Relaxed structures: PtB

In PtB, one Pt atom in 14 was replaced by Ni, Cu or Pd. All runs used one cell of 28 atoms, in which the atoms and the lattice relaxed.

PtB (R-3m), relaxed in r2SCAN:
{"group": "R-3m", "cell": {"a": 3.076, "c": 17.022}, "sites": [["B", "6c", 0, 0, 0.3619], ["Pt", "6c", 0, 0, 0.2363]]}

PtB (R-3m), relaxed in PBEsol:
{"group": "R-3m", "cell": {"a": 3.051, "c": 16.984}, "sites": [["B", "6c", 0, 0, 0.3615], ["Pt", "6c", 0, 0, 0.2357]]}

PtB (R-3m), relaxed in HSEsol:
{"group": "R-3m", "cell": {"a": 3.028, "c": 16.994}, "sites": [["B", "6c", 0, 0, 0.3615], ["Pt", "6c", 0, 0, 0.2359]]}

PtB (R-3m), relaxed in HSE06:
{"group": "R-3m", "cell": {"a": 3.048, "c": 17.097}, "sites": [["B", "6c", 0, 0, 0.3615], ["Pt", "6c", 0, 0, 0.2364]]}

Ni substituting for Pt in PtB (R-3m), 1 in 14, relaxed in r2SCAN:
{"group": "R3", "cell": {"a": 8.071, "c": 16.994}, "sites": [["B", "3a", 0, 0, 0.5056], ["B", "3a", 0, 0, 0.7883], ["B", "9b", 0.048, 0.2386, 0.4475], ["B", "9b", 0.0495, 0.2372, 0.1704], ["B", "9b", 0.1444, 0.7154, 0.781], ["B", "9b", 0.1522, 0.7125, 0.5055], ["Ni", "3a", 0, 0, 0.9053], ["Pt", "3a", 0, 0, 0.379], ["Pt", "9b", 0.049, 0.2383, 0.0439], ["Pt", "9b", 0.0502, 0.2438, 0.573], ["Pt", "9b", 0.1416, 0.7193, 0.9067], ["Pt", "9b", 0.1442, 0.7132, 0.3793]]}

Ni substituting for Pt in PtB (R-3m), 1 in 14, relaxed in PBEsol:
{"group": "R3", "cell": {"a": 8.007, "c": 16.953}, "sites": [["B", "3a", 0, 0, 0.2119], ["B", "3a", 0, 0, 0.4948], ["B", "9b", 0.0459, 0.8187, 0.1615], ["B", "9b", 0.0486, 0.8107, 0.8854], ["B", "9b", 0.1425, 0.4281, 0.2188], ["B", "9b", 0.1455, 0.4296, 0.4965], ["Ni", "3a", 0, 0, 0.094], ["Pt", "3a", 0, 0, 0.6217], ["Pt", "9b", 0.0469, 0.811, 0.288], ["Pt", "9b", 0.0521, 0.8079, 0.7594], ["Pt", "9b", 0.1398, 0.4229, 0.0931], ["Pt", "9b", 0.144, 0.4286, 0.6233]]}

Ni substituting for Pt in PtB (R-3m), 1 in 14, relaxed in r2SCAN+rVV10:
{"group": "R3", "cell": {"a": 8.038, "c": 16.96}, "sites": [["B", "3a", 0, 0, 0.217], ["B", "3a", 0, 0, 0.934], ["B", "9b", 0.0479, 0.2386, 0.8762], ["B", "9b", 0.0494, 0.2372, 0.5988], ["B", "9b", 0.1442, 0.7153, 0.2096], ["B", "9b", 0.1521, 0.7126, 0.934], ["Ni", "3a", 0, 0, 0.3343], ["Pt", "3a", 0, 0, 0.8071], ["Pt", "9b", 0.0488, 0.238, 0.4721], ["Pt", "9b", 0.0501, 0.2437, 0.002], ["Pt", "9b", 0.1415, 0.719, 0.3356], ["Pt", "9b", 0.1443, 0.7134, 0.8075]]}

Ni substituting for Pt in PtB (R-3m), 1 in 14, relaxed in HSE06:
{"group": "R3", "cell": {"a": 8.002, "c": 17.06}, "sites": [["B", "3a", 0, 0, 0.0699], ["B", "3a", 0, 0, 0.352], ["B", "9b", 0.0457, 0.8185, 0.0186], ["B", "9b", 0.0484, 0.8108, 0.7426], ["B", "9b", 0.1431, 0.4281, 0.0756], ["B", "9b", 0.1455, 0.4295, 0.3537], ["Ni", "3a", 0, 0, 0.9526], ["Pt", "3a", 0, 0, 0.4782], ["Pt", "9b", 0.0469, 0.8104, 0.1444], ["Pt", "9b", 0.0523, 0.8087, 0.6172], ["Pt", "9b", 0.1397, 0.4233, 0.9508], ["Pt", "9b", 0.1428, 0.4276, 0.4797]]}

Cu substituting for Pt in PtB (R-3m), 1 in 14, relaxed in r2SCAN:
{"group": "R3", "cell": {"a": 8.112, "c": 16.925}, "sites": [["B", "3a", 0, 0, 0.5063], ["B", "3a", 0, 0, 0.7905], ["B", "9b", 0.0477, 0.2367, 0.1709], ["B", "9b", 0.0478, 0.2383, 0.4465], ["B", "9b", 0.1447, 0.7156, 0.7799], ["B", "9b", 0.1485, 0.7134, 0.5041], ["Cu", "3a", 0, 0, 0.9147], ["Pt", "3a", 0, 0, 0.3791], ["Pt", "9b", 0.0495, 0.2388, 0.0442], ["Pt", "9b", 0.0509, 0.2447, 0.5724], ["Pt", "9b", 0.1393, 0.7168, 0.9063], ["Pt", "9b", 0.1456, 0.7133, 0.3789]]}

Cu substituting for Pt in PtB (R-3m), 1 in 14, relaxed in PBEsol:
{"group": "R3", "cell": {"a": 8.045, "c": 16.888}, "sites": [["B", "3a", 0, 0, 0.2186], ["B", "3a", 0, 0, 0.9344], ["B", "9b", 0.0477, 0.2366, 0.5991], ["B", "9b", 0.0479, 0.2383, 0.8757], ["B", "9b", 0.1444, 0.7155, 0.2089], ["B", "9b", 0.1489, 0.7132, 0.9324], ["Cu", "3a", 0, 0, 0.3434], ["Pt", "3a", 0, 0, 0.807], ["Pt", "9b", 0.0493, 0.2389, 0.4722], ["Pt", "9b", 0.0508, 0.2446, 0.0017], ["Pt", "9b", 0.1394, 0.7166, 0.3354], ["Pt", "9b", 0.1455, 0.7136, 0.8068]]}

Cu substituting for Pt in PtB (R-3m), 1 in 14, relaxed in r2SCAN+rVV10:
{"group": "R3", "cell": {"a": 8.077, "c": 16.892}, "sites": [["B", "3a", 0, 0, 0.2191], ["B", "3a", 0, 0, 0.9347], ["B", "9b", 0.0478, 0.2367, 0.5993], ["B", "9b", 0.0478, 0.2382, 0.8753], ["B", "9b", 0.1446, 0.7156, 0.2087], ["B", "9b", 0.1487, 0.7134, 0.9326], ["Cu", "3a", 0, 0, 0.3436], ["Pt", "3a", 0, 0, 0.8072], ["Pt", "9b", 0.0494, 0.2387, 0.4724], ["Pt", "9b", 0.0509, 0.2447, 0.0014], ["Pt", "9b", 0.1394, 0.7168, 0.3352], ["Pt", "9b", 0.1457, 0.7135, 0.807]]}

Cu substituting for Pt in PtB (R-3m), 1 in 14, relaxed in HSE06:
{"group": "R3", "cell": {"a": 8.044, "c": 17.0}, "sites": [["B", "3a", 0, 0, 0.5056], ["B", "3a", 0, 0, 0.789], ["B", "9b", 0.0477, 0.2378, 0.4471], ["B", "9b", 0.0479, 0.237, 0.1706], ["B", "9b", 0.1451, 0.7155, 0.7803], ["B", "9b", 0.1476, 0.7133, 0.5036], ["Cu", "3a", 0, 0, 0.9152], ["Pt", "3a", 0, 0, 0.379], ["Pt", "9b", 0.0495, 0.2396, 0.0445], ["Pt", "9b", 0.0512, 0.2444, 0.5724], ["Pt", "9b", 0.1398, 0.717, 0.9061], ["Pt", "9b", 0.1446, 0.7135, 0.3791]]}

Pd substituting for Pt in PtB (R-3m), 1 in 14, relaxed in r2SCAN:
{"group": "R3", "cell": {"a": 8.114, "c": 17.063}, "sites": [["B", "3a", 0, 0, 0.505], ["B", "3a", 0, 0, 0.7827], ["B", "9b", 0.0478, 0.2381, 0.1716], ["B", "9b", 0.0494, 0.2385, 0.4478], ["B", "9b", 0.1437, 0.7143, 0.781], ["B", "9b", 0.1443, 0.7131, 0.5036], ["Pd", "3a", 0, 0, 0.9091], ["Pt", "3a", 0, 0, 0.3791], ["Pt", "9b", 0.0481, 0.2402, 0.0461], ["Pt", "9b", 0.0504, 0.241, 0.5729], ["Pt", "9b", 0.142, 0.7158, 0.9065], ["Pt", "9b", 0.1423, 0.7129, 0.3786]]}

Pd substituting for Pt in PtB (R-3m), 1 in 14, relaxed in PBEsol:
{"group": "R3", "cell": {"a": 8.049, "c": 17.016}, "sites": [["B", "3a", 0, 0, 0.2115], ["B", "3a", 0, 0, 0.9332], ["B", "9b", 0.0478, 0.2381, 0.5997], ["B", "9b", 0.0492, 0.2385, 0.8767], ["B", "9b", 0.1436, 0.7143, 0.2099], ["B", "9b", 0.1446, 0.7131, 0.932], ["Pd", "3a", 0, 0, 0.3381], ["Pt", "3a", 0, 0, 0.8071], ["Pt", "9b", 0.0481, 0.2401, 0.4739], ["Pt", "9b", 0.0502, 0.2409, 0.0022], ["Pt", "9b", 0.1419, 0.7156, 0.3357], ["Pt", "9b", 0.1424, 0.7132, 0.8066]]}

Pd substituting for Pt in PtB (R-3m), 1 in 14, relaxed in r2SCAN+rVV10:
{"group": "R3", "cell": {"a": 8.08, "c": 17.028}, "sites": [["B", "3a", 0, 0, 0.2114], ["B", "3a", 0, 0, 0.9334], ["B", "9b", 0.0478, 0.238, 0.6], ["B", "9b", 0.0493, 0.2385, 0.8765], ["B", "9b", 0.1436, 0.7143, 0.2097], ["B", "9b", 0.1444, 0.7132, 0.9321], ["Pd", "3a", 0, 0, 0.3381], ["Pt", "3a", 0, 0, 0.8073], ["Pt", "9b", 0.0481, 0.2402, 0.4742], ["Pt", "9b", 0.0503, 0.241, 0.0019], ["Pt", "9b", 0.142, 0.7158, 0.3355], ["Pt", "9b", 0.1424, 0.7131, 0.8068]]}

Pd substituting for Pt in PtB (R-3m), 1 in 14, relaxed in HSEsol:
{"group": "R3", "cell": {"a": 7.994, "c": 17.006}, "sites": [["B", "3a", 0, 0, 0.5047], ["B", "3a", 0, 0, 0.7824], ["B", "9b", 0.0477, 0.2379, 0.1712], ["B", "9b", 0.049, 0.2383, 0.4481], ["B", "9b", 0.1435, 0.7142, 0.7812], ["B", "9b", 0.1445, 0.7132, 0.5037], ["Pd", "3a", 0, 0, 0.909], ["Pt", "3a", 0, 0, 0.3787], ["Pt", "9b", 0.0479, 0.2401, 0.0455], ["Pt", "9b", 0.0497, 0.2406, 0.5734], ["Pt", "9b", 0.1421, 0.7156, 0.9069], ["Pt", "9b", 0.1423, 0.7134, 0.3784]]}

Pd substituting for Pt in PtB (R-3m), 1 in 14, relaxed in HSE06:
{"group": "R3", "cell": {"a": 8.044, "c": 17.116}, "sites": [["B", "3a", 0, 0, 0.2175], ["B", "3a", 0, 0, 0.4954], ["B", "9b", 0.0465, 0.811, 0.1631], ["B", "9b", 0.0476, 0.8102, 0.8854], ["B", "9b", 0.1431, 0.4287, 0.4955], ["B", "9b", 0.1441, 0.4283, 0.2185], ["Pd", "3a", 0, 0, 0.0913], ["Pt", "3a", 0, 0, 0.6209], ["Pt", "9b", 0.0466, 0.8089, 0.2879], ["Pt", "9b", 0.0489, 0.8088, 0.7602], ["Pt", "9b", 0.1411, 0.4265, 0.6206], ["Pt", "9b", 0.1425, 0.4261, 0.0937]]}
